GeHf2C2Sn (I-4m2)

This crystal was derived from GeSi2C2Sn (I-4m2; itself made from SiC by substitution) by replacing Si by Hf.

We optimised the atoms and lattice with plane-wave PBEsol in our DFT code, keeping the symmetry. We then ran r2SCAN (VASP) on the result. For comparison we relaxed it with the hybrid HSE06 (our DFT code) and the machine-learned potential PET-MAD-S 1.6.

Computing times, on virtual CPUs of a shared AMD EPYC server
Method | k-points | One run
PBEsol (our DFT code) | 11×11×11 | 77 s on 1 CPU
r2SCAN (VASP) | 11×11×11 | not given
HSE06 (our DFT code) | 9×9×9 | 52 s on 12 CPUs
PET-MAD-S 1.6 | n/a | under 1 s on 1 CPU
One run is the wall time to compute the 6-atom cell from scratch, at fixed geometry with those k-points, plus any analysis of its bands, orbitals and charges, which differs between methods.

The cell's proportions changed by 29% as it relaxed. A machine-learned potential finds that this structure, once disturbed, distorts and gains at least 162 meV per atom. The formation energy's elemental references include diamond-cubic C. HSE06 tends to make a metal's bands too wide and its moments too large, so a GGA is often nearer to measurement. The density of states is a broadened average over interpolated bands, and can be 20% or more from the value at the Fermi level itself.

Formation energy (eV/atom): PBEsol gives 0.372, HSE06 gives 0.362, PET-MAD-S 1.6 gives 0.226
Volume per atom (Å³): PBEsol gives 18.59, HSE06 gives 18.99, PET-MAD-S 1.6 gives 18.98
Density of states at E_F (states/eV per atom): PBEsol gives 0.46, HSE06 gives 0.31, r2SCAN gives 0.39

It has no band gap in PBEsol, and the states at the Fermi level are mainly Hf d. It has none in HSE06 either.

At 0 K, PET-MAD-S 1.6 finds it unstable against strain. In PBEsol it is unstable against its elements.

data_GeHf2C2Sn
_symmetry_space_group_name_H-M 'I-4m2'
_symmetry_Int_Tables_number 119
_cell_length_a 3.408
_cell_length_b 3.408
_cell_length_c 19.209
_cell_angle_alpha 90
_cell_angle_beta 90
_cell_angle_gamma 90
loop_
_atom_site_label
_atom_site_fract_x
_atom_site_fract_y
_atom_site_fract_z
C1 0 0 0.1803
Hf1 0 0.5 0.1147
Ge1 0 0 0.5
Sn1 0.5 0 0.25